RbLaTl2I6 (R3)

The starting structure is a calculated one from the Alexandria database (agm004961866).

Structure relaxed by HSE06 in our DFT code. Relaxed separately: r2SCAN (our DFT code) and the machine-learned potential SevenNet-0.

Computing times, on virtual CPUs of a shared AMD EPYC server
Method | k-points | One run
HSE06 (our DFT code) | 3×3×3 | 3 min on 2 CPUs
r2SCAN (our DFT code) | 3×3×3 | 80 s on 1 CPU
SCAN (VASP) | 3×3×3 | not given
MS1 (VASP) | 3×3×3 | not given
revM06 (VASP) | 2×2×2 | not given
SevenNet-0 | n/a | under 1 s on 1 CPU
One run is the wall time to compute the 10-atom cell from scratch, at fixed geometry with those k-points, plus any analysis of its bands, orbitals and charges, which differs between methods. Semilocal runs correct the energies, forces and stresses of revM06 (VASP) for a coarse k-mesh, and a single run's time leaves them out.

Spin-orbit coupling is left out of the properties listed below, though the crystal holds I and Tl. The formation energy's elemental references include the I2 molecule.

data_RbLaTl2I6
_symmetry_space_group_name_H-M 'R3'
_symmetry_Int_Tables_number 146
_cell_length_a 8.818
_cell_length_b 8.818
_cell_length_c 23.198
_cell_angle_alpha 90
_cell_angle_beta 90
_cell_angle_gamma 120
loop_
_atom_site_label
_atom_site_fract_x
_atom_site_fract_y
_atom_site_fract_z
Rb1 0 0 0.9995
I1 0.0455 0.3465 0.1048
I2 0.321 0.3808 0.2646
La1 0 0 0.5105
Tl1 0 0 0.1973
Tl2 0 0 0.7074

Rb has 6 I at 3.64 to 3.77 Å; La has 6 I at 3.17 to 3.20 Å; Tl has 6 I at 3.50 to 3.61 Å.

Property | HSE06 | r2SCAN | SevenNet-0
Band gap (eV) | 3.95 | 3.14 | n/a
Formation energy (eV/atom) | −1.404 | −1.488 | −1.345
Volume per atom (Å³) | 52.07 | 50.91 | 52.85
Bulk modulus (GPa) | n/a | n/a | 7
Harmonic-mean hole mass (m_e) | n/a | 0.98 | n/a
Shear modulus (GPa) | n/a | n/a | 1

revM06 typically makes a semiconductor's gap 1.3 eV too wide. The hybrid revM06 in the program VASP disagrees on the band gap, giving 5.63 eV.

At 0 K, HSE06 finds no imaginary vibration at the zone centre, though PBEsol in our DFT code finds a vibration that is very soft or unstable.